Trigonal SrZnO2 from first principles

This crystal was derived from BaZnO2 (P3121) by replacing Ba by Sr.

Method
Structure relaxed by r2SCAN in our DFT code. Relaxed separately: the hybrid HSE06 (our DFT code), PBEsol (our DFT code) and the machine-learned potential SevenNet-l3i5.

Computing times, on virtual CPUs of a shared AMD EPYC server
Method | k-points | One run
r2SCAN (our DFT code) | 5×5×4 | 48 s on 1 CPU
PBEsol (our DFT code) | 5×5×4 | 27 s on 1 CPU
SCAN+rVV10 (VASP) | 5×5×4 | not given
r2SCAN+D3(BJ) (our DFT code) | 5×5×4 | 29 s on 1 CPU
HISS (our DFT code) | 3×3×3 | 63 s on 1 CPU
HSE06 (our DFT code) | 3×3×3 | 67 s on 1 CPU
SevenNet-l3i5 | n/a | under 1 s on 1 CPU
One run is the wall time to compute the 12-atom cell from scratch, at fixed geometry with those k-points, plus any analysis of its bands, orbitals and charges, which differs between methods. Semilocal runs correct the energies, forces and stresses of HISS (our DFT code) and HSE06 (our DFT code) for a coarse k-mesh, and a single run's time leaves them out.

The HSE06 k-mesh is coarse, which can put its gap about 0.05 eV off.

Properties
Property | r2SCAN | HSE06 | PBEsol | SevenNet-l3i5
Band gap (eV) | 2.74 | 3.86 | 2.27 | n/a
Formation energy (eV/atom) | −2.296 | −2.139 | −2.134 | −2.076
Volume per atom (Å³) | 15.18 | 15.25 | 14.97 | 15.81
Mean static permittivity | 14.3 | n/a | n/a | n/a
Bulk modulus (GPa) | n/a | 100 | 101 | 90
Harmonic-mean electron mass (m_e) | 0.376 | 0.374 | 0.358 | n/a
Harmonic-mean hole mass (m_e) | 2.45 | 2.49 | 2.77 | n/a
Mean electronic permittivity | 3.64 | n/a | 4.01 | n/a
Shear modulus (GPa) | n/a | 34 | 31 | 29

In r2SCAN the gap is nearly direct; the valence edge is mainly O p.

Stability
At 0 K, r2SCAN finds no imaginary vibration at the zone centre.

Structure
The crystal is trigonal (P3121). Its primitive cell in POSCAR format:
SrZnO2
1.0
5.6812 0 0
-2.8406 4.92 0
0 0 6.5163
O Zn Sr
6 3 3
Direct
0.0985 0.6867 0.9463
0.3133 0.4119 0.2797
0.5881 0.9015 0.613
0.6867 0.0985 0.0537
0.4119 0.3133 0.7203
0.9015 0.5881 0.387
0.4061 0 0.8333
0 0.4061 0.1667
0.5939 0.5939 0.5
0.3487 0 0.3333
0 0.3487 0.6667
0.6513 0.6513 0

Sr has 4 O at 2.47 to 2.50 Å; Zn has 4 O at 1.91 to 2.01 Å.